Crystal record: CsHg4Bi3 (P4/mmm)

This crystal was derived from CsMg4Bi3 (P4/mmm) by replacing Mg by Hg.

Method
We optimised the atoms and lattice with plane-wave r2SCAN in VASP, keeping the symmetry. We then ran the hybrid HSE06 (VASP) on the result. For comparison we relaxed it with PBEsol (GPAW) and the machine-learned potential PET-OMat-S.

Computing times, on virtual CPUs of a shared AMD EPYC server
Method | k-points | One run
r2SCAN (VASP) | 7×7×3 | not given
r2SCAN (GPAW) | 7×7×3 | 12 min on 8 CPUs
PBEsol (GPAW) | 7×7×3 | 1.8 min on 4 CPUs
TASK (VASP) | 7×7×3 | not given
LAK (VASP) | 7×7×3 | not given
M06-SX (VASP) | 4×4×2 | not given
HSE06 (VASP) | 8×8×4 | not given
PET-OMat-S | n/a | under 1 s on 1 CPU
One run is the wall time to compute the 8-atom cell from scratch, at fixed geometry with those k-points, plus any analysis of its bands, orbitals and charges, which differs between methods. HSE06 (VASP) takes its exact exchange from every second k-point along each axis.

The cell's proportions changed by 60% as it relaxed. HSE06 tends to make a metal's bands too wide and its moments too large, so a GGA is often nearer to measurement. The density of states is a broadened average over interpolated bands, and can be 20% or more from the value at the Fermi level itself.

Structure
The crystal is tetragonal (P4/mmm). Its primitive cell in fractional coordinates:
a, b, c = 5.678, 5.678, 8.39 Å; α, β, γ = 90°, 90°, 90°
Hg 0 0.5 0.3187
Hg 0 0.5 0.6813
Hg 0.5 0 0.3187
Hg 0.5 0 0.6813
Cs 0 0 0
Bi 0 0 0.5
Bi 0.5 0.5 0.1827
Bi 0.5 0.5 0.8173

Properties
Property | Method and value
Formation energy (eV/atom) | r2SCAN gives −0.101, PBEsol gives −0.108, PET-OMat-S gives −0.080
Volume per atom (Å³) | r2SCAN gives 33.82, PBEsol gives 32.48, PET-OMat-S gives 34.82
Bulk modulus (GPa) | PET-OMat-S gives 31
Density of states at E_F (states/eV per atom) | r2SCAN gives 0.42, HSE06 gives 0.32, PBEsol gives 0.46

It has no band gap in r2SCAN. It has none in HSE06 either. With 10×10×4 k-points in place of 7×7×3, r2SCAN gives a density of states at E_F of 0.37 states/eV per atom. LAK in the program VASP disagrees on the volume per atom, giving 38.36 Å³.

Stability
At 0 K, PET-OMat-S finds it unstable, with imaginary vibration in a supercell of 64 atoms (down to 26i cm⁻¹).